Monoclinic MoWCo3 from first principles

MoWCo3 was derived from Ta2Co3 (Fdd2) by replacing 50% of the Ta by W in an ordered pattern, then replacing Ta by Mo.

PBEsol: plane-wave DFT, gave the structure
HSE06: hybrid DFT, at the PBEsol geometry
PET-OMat-S: machine-learned potential, relaxed for itself

Computing times, on virtual CPUs of a shared AMD EPYC server
Method | k-points | One run
PBEsol | 7×7×7 | 99 s on 1 CPU
r2SCAN | 7×7×7 | 1.8 min on 1 CPU
HISS | 7×7×7 | 2 min on 8 CPUs
HSE06 | 7×7×7 | 1.8 min on 8 CPUs
PET-OMat-S | n/a | under 1 s on 1 CPU
One run is the wall time to compute the 10-atom cell from scratch, at fixed geometry with those k-points, plus any analysis of its bands, orbitals and charges, which differs between methods.

The properties listed below are for a state with no moment on Co. HSE06 tends to make a metal's bands too wide and its moments too large, so a GGA is often nearer to measurement. The density of states is a broadened average over interpolated bands, and can be 20% or more from the value at the Fermi level itself.

Property | PBEsol | HSE06 | PET-OMat-S
Formation energy (eV/atom) | 0.045 | n/a | 0.089
Volume per atom (Å³) | 12.15 | n/a | 12.57
Bulk modulus (GPa) | n/a | n/a | 253
Density of states at E_F (states/eV per atom) | 0.94 | 0.63 | n/a

It has no band gap in PBEsol. It has none in HISS or HSE06 either. r2SCAN in a DFT program disagrees on the formation energy, giving 0.248 eV/atom.

At 0 K, PET-OMat-S finds no imaginary vibration in a supercell of 80 atoms. In PBEsol it is unstable against its elements.

The crystal is monoclinic (Cc). Its primitive cell in JSON:
{"lattice_angstrom": [[0.0, 5.9145, 2.5249], [4.0837, 0.0032, 2.5165], [4.0837, 5.9113, 0.0083]], "species": ["Co", "Co", "Co", "Co", "Co", "Co", "Mo", "Mo", "W", "W"], "fractional": [[0.8915, 0.8914, 0.1084], [0.1413, 0.1416, 0.3586], [0.3545, 0.6791, 0.4297], [0.6783, 0.3535, 0.5378], [0.7133, 0.8203, 0.5709], [0.8195, 0.7122, 0.8965], [0.7432, 0.2699, 0.8614], [0.1245, 0.3886, 0.9801], [0.2713, 0.7436, 0.1239], [0.3888, 0.1261, 0.5064]]}